Computed properties of TaRuIrRh (Pmmm)

This crystal was built from TaRuIrCo (Pmmm) by replacing Co by Rh.

How was it computed?
We optimised the atoms and lattice with plane-wave r2SCAN in our DFT code, keeping the symmetry. For comparison we relaxed it with PBEsol (our DFT code).

Computing times, on virtual CPUs of a shared AMD EPYC server
Method | k-points | One run
r2SCAN (our DFT code) | 10×10×10 | 47 s on 1 CPU
PBEsol (our DFT code) | 10×10×10 | 34 s on 1 CPU
SCAN+rVV10 (VASP) | 10×10×10 | not given
LAK (VASP) | 10×10×10 | not given
HSE06 (our DFT code) | 8×8×8 | 43 s on 4 CPUs
HISS+SOC (our DFT code) | 8×8×8 | 3.9 min on 12 CPUs
One run is the wall time to compute the 4-atom cell from scratch, at fixed geometry with those k-points, plus any analysis of its bands, orbitals and charges, which differs between methods.

The plasma energy is the unscreened one, from the bands' slopes on the Fermi surface, which was sampled on a fine grid of its own, and not on the k-mesh. It is not the plasmon's energy, which is shifted by transitions between bands. Among metals that have been measured, Drude fits to optical data mostly come within 10% of such values for simple and noble metals. They are up to about 40% lower for transition metals and their compounds, and lower still for strongly correlated ones. The mean over directions is a root mean square. Spin-orbit coupling can matter with Ir and Ta: in tests on metals with 5d elements, it lowered the plasma energy by 5% typically and 17% at most. The resistivity is only the part that phonons cause in a perfect, ordered crystal, by the Boltzmann equation with harmonic phonons and no thermal expansion. In tests, half of 74 compounds measured 1.1 to 2 times r2SCAN's value, or 1.2 to 2.1 times PBEsol's, in part from their defects. A quarter measured more, carbides often several times as much, and a few about a third less than was computed. Spin-orbit coupling is left out, and can matter with Ir or Ta: in tests with Ta, W, Re, Ir and Pt, leaving it out put the resistivity 4 to 36% low. The mean over directions is the inverse of the mean conductivity, and is near a polycrystal's value.

What does the calculation predict?
Property | r2SCAN | PBEsol
Formation energy (eV/atom) | −0.558 | −0.521
Volume per atom (Å³) | 14.57 | 14.37
Resistivity from phonons at 300 K (mean over directions), in μΩ cm | 10.5 | 10.2
Drude plasma energy (mean over directions), in eV | 6.04 | 6.08

It has no band gap in r2SCAN. It has none in HSE06 or HISS+SOC either.

What is known of its stability?
At 0 K, r2SCAN finds no imaginary vibration in a supercell of 256 atoms.

Where are the atoms?
data_TaRuIrRh
_symmetry_space_group_name_H-M 'Pmmm'
_symmetry_Int_Tables_number 47
_cell_length_a 3.865
_cell_length_b 3.873
_cell_length_c 3.892
_cell_angle_alpha 90
_cell_angle_beta 90
_cell_angle_gamma 90
loop_
_atom_site_label
_atom_site_fract_x
_atom_site_fract_y
_atom_site_fract_z
Rh1 0.5 0 0.5
Ru1 0.5 0.5 0
Ta1 0 0 0
Ir1 0 0.5 0.5